Computed properties of Ca2Pb2SbPAs2 (P1)

Ca2Pb2SbPAs2 was modelled from MgSnPAs (Cc) by making a 2 + 2 superlattice of P and Sb (001) planes ({001} on the underlying tetragonal axes), then replacing Sn by Pb, then replacing Mg by Ca.

Method
VASP relaxed the cell in r2SCAN, with PBE PAW potentials (P, Ca_sv, As, Sb, Pb_d), a 450 eV cutoff, Gaussian smearing of 0.1 eV. That geometry also served for the hybrid HSE06 (VASP).

Computing times, on virtual CPUs of a shared Intel Xeon server
Method | k-points | One run
r2SCAN (VASP) | 5×5×3 | 6.7 min on 16 CPUs
HSE06 (VASP) | 3×3×2 | 25 min on 16 CPUs
One run is the wall time to compute the 16-atom cell from scratch, at fixed geometry with those k-points, plus any analysis of its bands, orbitals and charges, which differs between methods.

An atom moved by 1.0 Å as the cell relaxed, so its bonds may not be those that it was built with. The cell's proportions changed by 48% as it relaxed. Spin-orbit coupling is left out of the properties listed below, though the crystal holds Pb and Sb. The formation energy's elemental references include orthorhombic P.

Structure
The crystal is triclinic, P1 (No. 1), with a = 6.981 Å, b = 7.214 Å, c = 9.968 Å, α = 89.6°, β = 89.4°, γ = 89.8°. Its sites are Ca (0.892, 0.858, 0.897), (0.335, 0.454, 0.567), (0.854, 0.372, 0.870), (0.383, 0.888, 0.174); Sb (0.083, 0.111, 0.646), (0.587, 0.140, 0.399); P (0.656, 0.599, 0.088), (0.190, 0.600, 0.830); As (0.566, 0.090, 0.943), (0.113, 0.635, 0.340), (0.675, 0.655, 0.663), (0.079, 0.167, 0.092); Pb (0.398, 0.894, 0.749), (0.853, 0.380, 0.253), (0.872, 0.862, 0.479), (0.362, 0.398, 0.009).

Properties
Method | Band gap (eV) | Formation energy (eV/atom) | Volume per atom (Å³) | Harmonic-mean electron mass (m_e)
r2SCAN | 0.42 | −0.456 | 31.37 | 1.053
HSE06 | 0.72 | n/a | n/a | n/a

In r2SCAN the gap is direct; the valence edge is mainly As p and Sb p. PBEsol in the program VASP disagrees on the formation energy, giving −0.299 eV/atom. The machine-learned potential PET-OMAD-S has no result, as it relaxes the crystal to another structure.